Orthorhombic Y2RhGe from first principles

This crystal was derived from Y2PdGe (Amm2) by replacing Pd by Au, then replacing Au by Rh.

How was it computed?
The geometry is from r2SCAN (our DFT code, 500 eV cutoff) under symmetry constraints. Values from the hybrid HSE06 (our DFT code), PBEsol (our DFT code) and the machine-learned potential PET-OMAD-S follow a separate relaxation.

Computing times, on virtual CPUs of a shared Intel Xeon server
Method | k-points | One run
r2SCAN (our DFT code) | 8×9×9 | 1.9 min on 1 CPU
PBEsol (our DFT code) | 8×9×9 | 80 s on 1 CPU
r2SCAN+rVV10 (our DFT code) | 8×9×9 | 90 s on 1 CPU
r2SCAN-L (VASP) | 8×9×9 | not given
HSE06 (our DFT code) | 7×7×7 | 3.3 min on 2 CPUs
PET-OMAD-S | n/a | under 1 s on 1 CPU
PBEsol+DMFT (w2dynamics) | 10×8×10 | not given
One run is the wall time to compute the 4-atom cell from scratch, at fixed geometry with those k-points, plus any analysis of its bands, orbitals and charges, which differs between methods. DMFT's k-points and times are for primitive cells, which can have fewer atoms, and one run covers its bands and all the iterations of its loop.

The Fermi velocity is from interpolated bands, which at times puts it 10 to 20% too low. HSE06 tends to make a metal's bands too wide and its moments too large, so a GGA is often nearer to measurement. The density of states is a broadened average over interpolated bands, and can be 20% or more from the value at the Fermi level itself.

What does the calculation predict?
Property | r2SCAN | HSE06 | PBEsol | PET-OMAD-S
Formation energy (eV/atom) | −0.943 | −1.001 | −0.880 | −0.904
Volume per atom (Å³) | 22.21 | 22.14 | 21.50 | 21.48
Bulk modulus (GPa) | n/a | 89 | 93 | 91
Density of states at E_F (states/eV per atom) | 0.66 | 0.56 | 0.70 | n/a
Shear modulus (GPa) | n/a | 30 | 33 | 34
Debye temperature from elasticity (K) | n/a | 253 | 264 | 268
Highest phonon at Γ (cm⁻¹) | 206 | 208 | 212 | 211
Mean Fermi velocity (10⁵ m/s) | 3.3 | 4.0 | 3.1 | n/a

It has no band gap in r2SCAN, and the states at the Fermi level are mainly Y d and Ge p. It has none in HSE06 either. Dynamical mean-field theory (PBEsol+DMFT in w2dynamics; U = 4.5 eV and J = 0.67 eV on Rh d) describes the paramagnet at 600 K. Such results depend on U and J. The paramagnet is a Fermi liquid. It has a mass enhancement of 1.0 and no large unscreened d moment.

What is known of its stability?
At 0 K, r2SCAN finds no imaginary vibration at the zone centre.

Where are the atoms?
The crystal is orthorhombic (Amm2). Its primitive cell in fractional coordinates:
a, b, c = 4.105, 5.702, 5.702 Å; α, β, γ = 41.73°, 90°, 90°
Ge 0.5 0.4353 0.4353
Y 0 0.0016 0.0016
Y 0.5 0.7233 0.7233
Rh 0 0.2823 0.2823